Relaxed structures: Sc2IrNi3

In Sc2IrNi3, every Sc atom was replaced by Ti, Y or Hf. Each began in the structure of Sc2IrNi3, and the atoms and the lattice relaxed within its symmetry.

Sc2IrNi3 (R-3m), relaxed in SOGGA11 (VASP):
{"group": "R-3m", "cell": {"a": 4.959, "c": 12.827}, "sites": [["Ir", "3a", 0, 0, 0], ["Ni", "9d", 0, 0.5, 0.5], ["Sc", "6c", 0, 0, 0.3758]]}

Sc2IrNi3 (R-3m), relaxed in AM05 (VASP):
{"group": "R-3m", "cell": {"a": 4.819, "c": 12.475}, "sites": [["Ir", "3a", 0, 0, 0], ["Ni", "9d", 0, 0.5, 0.5], ["Sc", "6c", 0, 0, 0.3769]]}

Ti2IrNi3 (R-3m), unstable to distortion according to a learned potential, relaxed in PBEsol (our DFT code):
{"group": "R-3m", "cell": {"a": 4.669, "c": 12.297}, "sites": [["Ir", "3a", 0, 0, 0], ["Ni", "9d", 0, 0.5, 0.5], ["Ti", "6c", 0, 0, 0.3797]]}

Ti2IrNi3 (R-3m), unstable to distortion according to a learned potential, relaxed in SOGGA11 (VASP):
{"group": "R-3m", "cell": {"a": 4.796, "c": 12.574}, "sites": [["Ir", "3a", 0, 0, 0], ["Ni", "9d", 0, 0.5, 0.5], ["Ti", "6c", 0, 0, 0.3788]]}

Ti2IrNi3 (R-3m), unstable to distortion according to a learned potential, relaxed in AM05 (VASP):
{"group": "R-3m", "cell": {"a": 4.667, "c": 12.271}, "sites": [["Ir", "3a", 0, 0, 0], ["Ni", "9d", 0, 0.5, 0.5], ["Ti", "6c", 0, 0, 0.3792]]}

Y2IrNi3 (R-3m), relaxed in SOGGA11 (VASP):
{"group": "R-3m", "cell": {"a": 5.149, "c": 13.158}, "sites": [["Ir", "3a", 0, 0, 0], ["Ni", "9d", 0, 0.5, 0.5], ["Y", "6c", 0, 0, 0.3757]]}

Y2IrNi3 (R-3m), relaxed in AM05 (VASP):
{"group": "R-3m", "cell": {"a": 5.013, "c": 12.732}, "sites": [["Ir", "3a", 0, 0, 0], ["Ni", "9d", 0, 0.5, 0.5], ["Y", "6c", 0, 0, 0.3763]]}

Hf2IrNi3 (R-3m), relaxed in PBEsol (our DFT code):
{"group": "R-3m", "cell": {"a": 4.832, "c": 12.515}, "sites": [["Hf", "6c", 0, 0, 0.3789], ["Ir", "3a", 0, 0, 0], ["Ni", "9d", 0, 0.5, 0.5]]}

Hf2IrNi3 (R-3m), relaxed in SOGGA11 (VASP):
{"group": "R-3m", "cell": {"a": 4.941, "c": 12.876}, "sites": [["Hf", "6c", 0, 0, 0.3794], ["Ir", "3a", 0, 0, 0], ["Ni", "9d", 0, 0.5, 0.5]]}

Hf2IrNi3 (R-3m), relaxed in AM05 (VASP):
{"group": "R-3m", "cell": {"a": 4.822, "c": 12.489}, "sites": [["Hf", "6c", 0, 0, 0.3788], ["Ir", "3a", 0, 0, 0], ["Ni", "9d", 0, 0.5, 0.5]]}

Y2IrNi3 (R-3m), held on the lattice of Sc2IrNi3, relaxed in r2SCAN (our DFT code):
{"group": "R-3m", "cell": {"a": 4.836, "c": 12.592}, "sites": [["Ir", "3a", 0, 0, 0], ["Ni", "9d", 0, 0.5, 0.5], ["Y", "6c", 0, 0, 0.3779]]}

Y2IrNi3 (R-3m), held on the lattice of Sc2IrNi3, relaxed in PBEsol (our DFT code):
{"group": "R-3m", "cell": {"a": 4.818, "c": 12.488}, "sites": [["Ir", "3a", 0, 0, 0], ["Ni", "9d", 0, 0.5, 0.5], ["Y", "6c", 0, 0, 0.3775]]}

Y2IrNi3 (R-3m), held on the lattice of Sc2IrNi3, relaxed in SOGGA11 (VASP):
{"group": "R-3m", "cell": {"a": 4.959, "c": 12.827}, "sites": [["Ir", "3a", 0, 0, 0], ["Ni", "9d", 0, 0.5, 0.5], ["Y", "6c", 0, 0, 0.3765]]}

Y2IrNi3 (R-3m), held on the lattice of Sc2IrNi3, relaxed in AM05 (VASP):
{"group": "R-3m", "cell": {"a": 4.819, "c": 12.476}, "sites": [["Ir", "3a", 0, 0, 0], ["Ni", "9d", 0, 0.5, 0.5], ["Y", "6c", 0, 0, 0.3774]]}
